Relaxed structures: NpO2F2

A second layer was laid on a sheet of NpO2F2, in different stackings. The atoms and the in-plane lattice relaxed, and the threefold axis kept the layers from sliding.

A sheet of NpO2F2, spin-polarized, relaxed in rev-vdW-DF2 (VASP):
5
Lattice="4.1875 0 0 -2.0938 3.6265 0 0 0 16.5515" pbc="T T F"
O 0 0 6.5
Np 0 0 8.276
F 2.094 1.209 8.276
F 0 2.418 8.276
O 0 0 10.052

A sheet of NpO2F2, spin-polarized, relaxed in BEEF-vdW (VASP):
5
Lattice="4.2563 0 0 -2.1281 3.686 0 0 0 16.5515" pbc="T T F"
O 0 0 6.501
Np 0 0 8.276
F 2.128 1.229 8.276
F 0 2.457 8.276
O 0 0 10.051

A sheet of NpO2F2, spin-polarized, relaxed in r2SCAN+rVV10 (VASP):
5
Lattice="4.155 0 0 -2.0775 3.5984 0 0 0 16.5515" pbc="T T F"
O 0 0 6.53
Np 0 0 8.276
F 2.078 1.199 8.276
F 0 2.399 8.276
O 0 0 10.022

A sheet of NpO2F2, two layers, parallel, O over F, spin-polarized, relaxed in rev-vdW-DF2 (VASP):
10
Lattice="4.1888 0 0 -2.0944 3.6276 0 0 0 23.1031" pbc="T T F"
O 0 0 7.165
Np 0 0 8.941
F 0 2.418 8.895
F 2.094 1.209 8.996
O 0 0 10.716
O 0 2.418 12.387
F 2.094 1.209 14.107
F 0 0 14.208
Np 0 2.418 14.162
O 0 2.418 15.938

A sheet of NpO2F2, two layers, parallel, O over F, spin-polarized, relaxed in BEEF-vdW (VASP):
10
Lattice="4.258 0 0 -2.129 3.6876 0 0 0 23.1031" pbc="T T F"
O 0 0 7.054
Np 0 0 8.829
F 0 2.458 8.797
F 2.129 1.229 8.865
O 0 0 10.603
O 0 2.458 12.5
F 2.129 1.229 14.238
F 0 0 14.306
Np 0 2.458 14.274
O 0 2.458 16.049

A sheet of NpO2F2, two layers, parallel, O over F, spin-polarized, relaxed in r2SCAN+rVV10 (VASP):
10
Lattice="4.1569 0 0 -2.0785 3.6 0 0 0 23.1031" pbc="T T F"
O 0 0 7.25
Np 0 0 8.996
F 2.078 1.2 9.003
F 0 2.4 8.994
O 0 0 10.742
O 0 2.4 12.361
F 0 0 14.109
F 2.078 1.2 14.1
Np 0 2.4 14.107
O 0 2.4 15.853

A sheet of NpO2F2, two layers, parallel, O over O, spin-polarized, relaxed in rev-vdW-DF2 (VASP):
10
Lattice="4.1869 0 0 -2.0934 3.6259 0 0 0 23.8031" pbc="T T F"
O 0 0 6.804
Np 0 0 8.58
F 2.093 1.209 8.581
F 0 2.417 8.581
O 0 0 10.356
O 0 0 13.447
Np 0 0 15.223
F 2.093 1.209 15.222
F 0 2.417 15.222
O 0 0 16.999

A sheet of NpO2F2, two layers, parallel, O over O, spin-polarized, relaxed in BEEF-vdW (VASP):
10
Lattice="4.256 0 0 -2.128 3.6858 0 0 0 23.8031" pbc="T T F"
O 0 0 6.81
Np 0 0 8.585
F 2.128 1.229 8.586
F 0 2.457 8.586
O 0 0 10.36
O 0 0 13.443
Np 0 0 15.218
F 2.128 1.229 15.218
F 0 2.457 15.218
O 0 0 16.993

A sheet of NpO2F2, two layers, parallel, O over O, spin-polarized, relaxed in r2SCAN+rVV10 (VASP):
10
Lattice="4.1543 0 0 -2.0771 3.5977 0 0 0 23.8031" pbc="T T F"
O 0 0 6.851
Np 0 0 8.597
F 2.077 1.199 8.598
F 0 2.398 8.598
O 0 0 10.343
O 0 0 13.46
Np 0 0 15.206
F 2.077 1.199 15.205
F 0 2.398 15.205
O 0 0 16.952
